Relaxed structures from a DFT study of Se on O's site in Al2O3 (R-3c); neutral

They can include metastable forms, forms that only their symmetry keeps from distorting, and reference structures, such as a clean host or a free molecule. Many lattices were held, and may come from another functional.

A supercell with the defect (32 Al, 47 O and 1 Se atoms), relaxed in r2SCAN:
80
Lattice="-4.7539 -8.2341 0 -9.5079 0 0 -4.7539 -2.7447 -8.6536" pbc="T T T"
Al -14.228 -8.206 -8.43
Al -9.513 -8.202 -8.428
Al -11.886 -4.093 -8.397
Al -7.148 -4.11 -8.445
O -8.585 -9.55 -7.659
O -11.081 -2.567 -7.657
O -13.333 -9.587 -7.582
O -11.158 -8.333 -7.584
O -15.881 -8.22 -7.633
O -13.522 -6.735 -7.563
O -8.782 -6.719 -7.583
O -6.21 -5.451 -7.588
O -13.571 -4.229 -7.625
O -8.777 -4.221 -7.58
O -6.449 -2.619 -7.61
O -10.972 -5.464 -7.544
Al -4.84 -2.69 -6.856
Al -11.879 -6.865 -6.723
Al -7.131 -6.755 -6.739
Al -9.48 -2.745 -6.739
Al -16.44 -9.332 -6.383
Al -9.493 -5.506 -6.256
Al -11.909 -9.593 -6.249
Al -14.242 -5.459 -6.233
O -14.887 -9.671 -5.454
O -10.293 -9.695 -5.425
O -12.609 -8.138 -5.4
O -7.842 -8.041 -5.45
O -10.414 -6.878 -5.405
O -15.168 -6.847 -5.411
O -12.595 -5.686 -5.368
O -7.854 -5.588 -5.417
O -10.133 -4.056 -5.363
O -5.54 -4.032 -5.392
Se -12.645 -2.745 -5.408
O -8.038 -2.745 -5.408
Al -9.488 -8.265 -4.584
Al -14.247 -8.219 -4.56
Al -7.155 -4.131 -4.568
Al -11.687 -4.392 -4.434
Al -11.885 -6.969 -4.078
Al -7.125 -6.859 -4.094
Al -9.48 -2.745 -4.078
Al -4.841 -2.799 -3.961
O -6.218 -8.26 -3.273
O -8.767 -6.986 -3.254
O -10.964 -8.272 -3.229
O -13.536 -7.003 -3.234
O -11.128 -5.502 -3.182
O -6.405 -5.388 -3.233
O -3.831 -4.174 -3.158
O -8.579 -4.136 -3.236
O -11.08 -2.92 -3.159
O -6.449 -2.869 -3.207
O -8.778 -1.267 -3.237
O -4.064 -1.259 -3.192
Al -9.474 -5.517 -2.387
Al -4.759 -5.521 -2.389
Al -7.148 -1.38 -2.372
Al -2.378 -1.396 -2.42
Al -14.277 -8.248 -1.931
Al -9.51 -8.243 -1.919
Al -11.891 -4.113 -1.867
Al -7.136 -4.12 -1.913
O -12.623 -8.354 -1.091
O -7.861 -8.343 -1.09
O -5.496 -6.757 -1.102
O -10.219 -6.748 -1.088
O -12.803 -5.49 -1.081
O -8.044 -5.49 -1.082
O -10.217 -4.234 -1.076
O -5.494 -4.224 -1.062
O -7.862 -2.639 -1.074
O -3.116 -2.628 -1.072
O -10.442 -1.367 -1.09
O -5.688 -1.378 -1.072
Al -11.891 -6.867 -0.297
Al -7.136 -6.859 -0.251
Al -9.51 -2.736 -0.244
Al -4.769 -2.731 -0.233

A supercell with the defect (64 Al, 95 O and 1 Se atoms), relaxed in r2SCAN:
160
Lattice="9.5079 -5.4894 -4.3268 0 10.9788 -4.3268 9.5079 5.4894 4.3268" pbc="T T T"
Al 9.419 5.551 -6.862
Al 12.096 7.129 -6.388
Al 9.506 2.769 -6.234
Al 7.089 6.881 -6.244
O 13.65 6.799 -5.455
O 8.585 1.376 -5.406
O 11.169 2.553 -5.368
O 8.71 4.2 -5.388
O 6.191 5.489 -5.408
Se 11.121 5.489 -5.408
O 4.018 6.754 -5.398
O 8.71 6.778 -5.429
O 6.383 8.36 -5.411
O 11.169 8.425 -5.448
Al 9.495 0.005 -4.57
Al 7.089 4.097 -4.573
Al 4.744 8.246 -4.567
Al 9.506 8.209 -4.583
Al 14.294 8.251 -4.557
Al 12.096 3.85 -4.428
Al 9.495 -2.713 -4.12
Al 11.866 1.284 -4.085
Al 7.127 1.37 -4.084
Al 4.746 5.495 -4.089
Al 14.304 5.489 -4.075
Al 2.378 9.637 -4.082
Al 7.14 9.603 -4.091
Al 11.887 9.604 -4.089
Al 16.635 9.595 -4.103
Al 9.419 5.428 -3.955
O 10.432 -4.056 -3.348
O 7.848 -2.847 -3.262
O 10.229 -1.243 -3.257
O 5.663 4.113 -3.256
O 12.802 8.207 -3.263
O 0.688 9.492 -3.299
O 10.24 9.49 -3.256
O 17.315 11.098 -3.281
O 3.19 11.159 -3.335
O 5.482 -1.259 -3.24
O 8.044 0 -3.245
O 12.83 0 -3.245
O 10.229 1.243 -3.233
O 5.482 1.259 -3.25
O 12.644 2.735 -3.17
O 7.848 2.847 -3.228
O 15.205 4.105 -3.228
O 12.698 5.309 -3.155
O 3.103 5.387 -3.25
O 7.807 5.37 -3.209
O 0.732 6.978 -3.234
O 5.48 6.975 -3.243
O 10.196 6.976 -3.191
O 15.003 6.976 -3.242
O 8.045 8.233 -3.243
O 17.552 8.234 -3.247
O 3.294 8.261 -3.227
O 5.495 9.492 -3.248
O 14.988 9.493 -3.247
O 7.868 11.087 -3.247
O 12.611 11.081 -3.24
O 10.431 12.344 -3.23
O 15.171 12.355 -3.234
O 10.432 4.056 -3.142
Al 7.127 -1.371 -2.406
Al 11.866 -1.285 -2.405
Al 4.751 2.745 -2.425
Al 9.495 2.713 -2.37
Al 14.3 2.725 -2.363
Al 11.886 6.83 -2.408
Al 2.379 6.864 -2.401
Al 7.127 6.873 -2.387
Al 16.648 6.865 -2.399
Al 4.796 10.979 -2.415
Al 9.514 10.968 -2.404
Al 14.254 10.973 -2.401
Al 4.756 0.005 -1.925
Al 9.495 -0.005 -1.92
Al 14.28 -0.004 -1.92
Al 2.39 4.122 -1.944
Al 7.126 4.111 -1.913
Al 11.872 4.104 -1.852
Al 16.645 4.122 -1.927
Al 4.787 8.217 -1.933
Al 9.512 8.231 -1.921
Al 14.252 8.221 -1.923
Al 7.149 12.357 -1.923
Al 11.88 12.354 -1.912
O 3.832 -1.368 -1.087
O 8.585 -1.376 -1.084
O 13.352 -1.367 -1.082
O 6.404 -0.106 -1.083
O 11.159 -0.08 -1.088
O 15.914 -0.111 -1.088
O 4.029 1.509 -1.114
O 8.78 1.475 -1.073
O 13.555 1.465 -1.055
O 6.218 2.742 -1.087
O 15.726 2.747 -1.076
O 1.46 2.762 -1.129
O 4.047 4.025 -1.108
O 8.77 3.998 -1.061
O 18.288 4.015 -1.09
O 1.651 5.569 -1.075
O 6.406 5.6 -1.076
O 11.156 5.6 -1.064
O 15.912 5.596 -1.08
O 3.845 6.856 -1.081
O 8.589 6.856 -1.073
O 13.34 6.857 -1.076
O 6.423 8.113 -1.08
O 11.163 8.12 -1.083
O 15.891 8.108 -1.079
O 8.79 9.716 -1.085
O 13.526 9.714 -1.092
O 6.248 10.979 -1.082
O 10.967 10.979 -1.082
O 8.79 12.241 -1.079
O 6.423 13.844 -1.084
O 11.163 13.837 -1.08
O 10.968 2.727 -1.034
O 13.537 3.98 -1.05
O 4.142 9.669 -1.034
Al 2.364 1.386 -0.312
Al 16.634 1.378 -0.25
Al 11.88 9.604 -0.251
Al 7.137 1.367 -0.236
Al 11.898 1.368 -0.219
Al 4.772 5.493 -0.243
Al 9.505 5.484 -0.232
Al 14.264 5.484 -0.238
Al 7.149 9.6 -0.24
Al 9.512 13.726 -0.242
Al 4.792 2.764 0.199
Al 7.143 6.86 0.245
Al 11.886 6.864 0.236
Al 9.514 10.989 0.241
Al 9.518 2.739 0.26
Al 14.259 2.744 0.262
O 3.136 2.755 1.007
O 5.697 1.384 1.065
O 7.871 2.631 1.087
O 12.615 2.627 1.097
O 5.5 4.232 1.073
O 10.239 4.228 1.086
O 8.058 5.489 1.082
O 12.805 5.489 1.082
O 5.5 6.747 1.09
O 10.239 6.751 1.077
O 7.871 8.347 1.076
O 12.615 8.352 1.067
O 10.431 9.614 1.067
O 7.868 10.87 1.084
Al 7.143 4.118 1.919
Al 11.886 4.115 1.928
Al 9.518 8.239 1.904
Al 9.505 5.494 2.396
O 8.589 4.122 3.237
O 11.156 5.379 3.227
O 8.77 6.981 3.224

A supercell with the defect (32 Al, 47 O and 1 Se atoms), relaxed in HSE06:
80
Lattice="-4.7509 -8.2288 0 -9.5018 0 0 -4.7509 -2.7429 -8.6486" pbc="T T T"
Al -14.215 -8.201 -8.424
Al -9.503 -8.197 -8.421
Al -11.874 -4.091 -8.389
Al -7.14 -4.108 -8.44
O -8.576 -9.544 -7.655
O -11.072 -2.566 -7.65
O -13.32 -9.581 -7.577
O -11.147 -8.328 -7.579
O -15.867 -8.215 -7.628
O -13.509 -6.731 -7.558
O -8.773 -6.714 -7.578
O -6.202 -5.447 -7.583
O -13.558 -4.227 -7.62
O -8.768 -4.218 -7.575
O -6.441 -2.618 -7.605
O -10.961 -5.461 -7.539
Al -4.834 -2.688 -6.855
Al -11.868 -6.861 -6.72
Al -7.122 -6.75 -6.736
Al -9.47 -2.744 -6.736
Al -16.424 -9.325 -6.378
Al -9.484 -5.503 -6.252
Al -11.898 -9.587 -6.243
Al -14.228 -5.454 -6.227
O -14.873 -9.665 -5.449
O -10.282 -9.689 -5.422
O -12.597 -8.133 -5.396
O -7.833 -8.035 -5.445
O -10.404 -6.874 -5.401
O -15.155 -6.843 -5.408
O -12.583 -5.684 -5.365
O -7.845 -5.585 -5.414
O -10.123 -4.054 -5.36
O -5.532 -4.03 -5.387
Se -12.635 -2.744 -5.404
O -8.03 -2.744 -5.405
Al -9.477 -8.262 -4.583
Al -14.235 -8.213 -4.558
Al -7.147 -4.129 -4.567
Al -11.674 -4.392 -4.433
Al -11.874 -6.967 -4.074
Al -7.117 -6.855 -4.09
Al -9.47 -2.743 -4.074
Al -4.834 -2.799 -3.955
O -6.21 -8.255 -3.271
O -8.758 -6.983 -3.252
O -10.953 -8.268 -3.227
O -13.523 -6.999 -3.232
O -11.117 -5.499 -3.18
O -6.397 -5.385 -3.23
O -3.825 -4.172 -3.156
O -8.57 -4.134 -3.233
O -11.07 -2.919 -3.159
O -6.441 -2.867 -3.204
O -8.769 -1.267 -3.234
O -4.057 -1.258 -3.19
Al -9.464 -5.515 -2.386
Al -4.752 -5.519 -2.389
Al -7.14 -1.379 -2.37
Al -2.373 -1.396 -2.421
Al -14.265 -8.244 -1.928
Al -9.5 -8.238 -1.917
Al -11.88 -4.111 -1.865
Al -7.127 -4.118 -1.91
O -12.611 -8.349 -1.09
O -7.852 -8.338 -1.089
O -5.488 -6.753 -1.101
O -10.208 -6.744 -1.086
O -12.791 -5.487 -1.08
O -8.035 -5.487 -1.08
O -10.207 -4.231 -1.075
O -5.487 -4.222 -1.061
O -7.853 -2.638 -1.072
O -3.11 -2.626 -1.072
O -10.431 -1.367 -1.09
O -5.68 -1.378 -1.07
Al -11.88 -6.863 -0.297
Al -7.127 -6.855 -0.252
Al -9.499 -2.735 -0.245
Al -4.762 -2.729 -0.233

A supercell with the defect (32 Al, 47 O and 1 Se atoms), relaxed in PBEsol:
80
Lattice="-4.7727 -8.2666 0 -9.5455 0 0 -4.7727 -2.7555 -8.6721" pbc="T T T"
Al -7.173 -4.127 -8.461
Al -14.279 -8.239 -8.444
Al -9.546 -8.236 -8.442
Al -11.93 -4.108 -8.408
O -8.611 -9.588 -7.671
O -15.942 -8.249 -7.655
O -11.122 -2.574 -7.672
O -13.381 -9.626 -7.598
O -11.198 -8.369 -7.599
O -13.572 -6.759 -7.579
O -8.814 -6.745 -7.599
O -11.01 -5.486 -7.559
O -6.227 -5.471 -7.604
O -13.621 -4.247 -7.639
O -8.809 -4.24 -7.596
O -6.474 -2.628 -7.625
Al -4.857 -2.702 -6.871
Al -7.155 -6.78 -6.757
Al -9.515 -2.757 -6.755
Al -11.922 -6.893 -6.739
Al -16.502 -9.367 -6.397
Al -11.953 -9.633 -6.259
Al -9.528 -5.529 -6.266
Al -14.293 -5.478 -6.243
O -14.942 -9.712 -5.465
O -7.869 -8.071 -5.461
O -10.328 -9.739 -5.434
O -12.655 -8.17 -5.412
O -15.226 -6.874 -5.424
O -10.454 -6.906 -5.415
O -12.641 -5.711 -5.379
O -7.881 -5.612 -5.428
O -10.17 -4.07 -5.374
O -5.556 -4.044 -5.405
Se -12.69 -2.756 -5.419
O -8.069 -2.757 -5.419
Al -14.301 -8.251 -4.573
Al -9.52 -8.301 -4.596
Al -7.18 -4.147 -4.58
Al -11.729 -4.414 -4.443
Al -11.928 -6.999 -4.083
Al -7.15 -6.886 -4.1
Al -9.515 -2.755 -4.084
Al -4.858 -2.81 -3.968
O -6.238 -8.292 -3.281
O -8.798 -7.017 -3.261
O -11 -8.307 -3.235
O -13.586 -7.032 -3.24
O -11.171 -5.527 -3.183
O -6.427 -5.407 -3.24
O -8.608 -4.153 -3.242
O -3.838 -4.191 -3.169
O -11.12 -2.935 -3.166
O -6.474 -2.882 -3.214
O -8.811 -1.269 -3.243
O -4.077 -1.263 -3.2
Al -9.506 -5.539 -2.395
Al -4.774 -5.542 -2.398
Al -7.173 -1.386 -2.378
Al -2.384 -1.404 -2.432
Al -14.331 -8.281 -1.931
Al -9.543 -8.275 -1.919
Al -11.933 -4.131 -1.867
Al -7.16 -4.136 -1.913
O -12.669 -8.389 -1.092
O -7.886 -8.378 -1.093
O -10.253 -6.773 -1.088
O -5.512 -6.783 -1.102
O -12.853 -5.512 -1.083
O -8.072 -5.512 -1.083
O -10.251 -4.253 -1.079
O -5.511 -4.243 -1.065
O -7.887 -2.648 -1.074
O -3.124 -2.638 -1.076
O -10.481 -1.373 -1.093
O -5.709 -1.384 -1.073
Al -11.934 -6.893 -0.301
Al -7.16 -6.887 -0.254
Al -9.543 -2.748 -0.248
Al -4.785 -2.742 -0.236
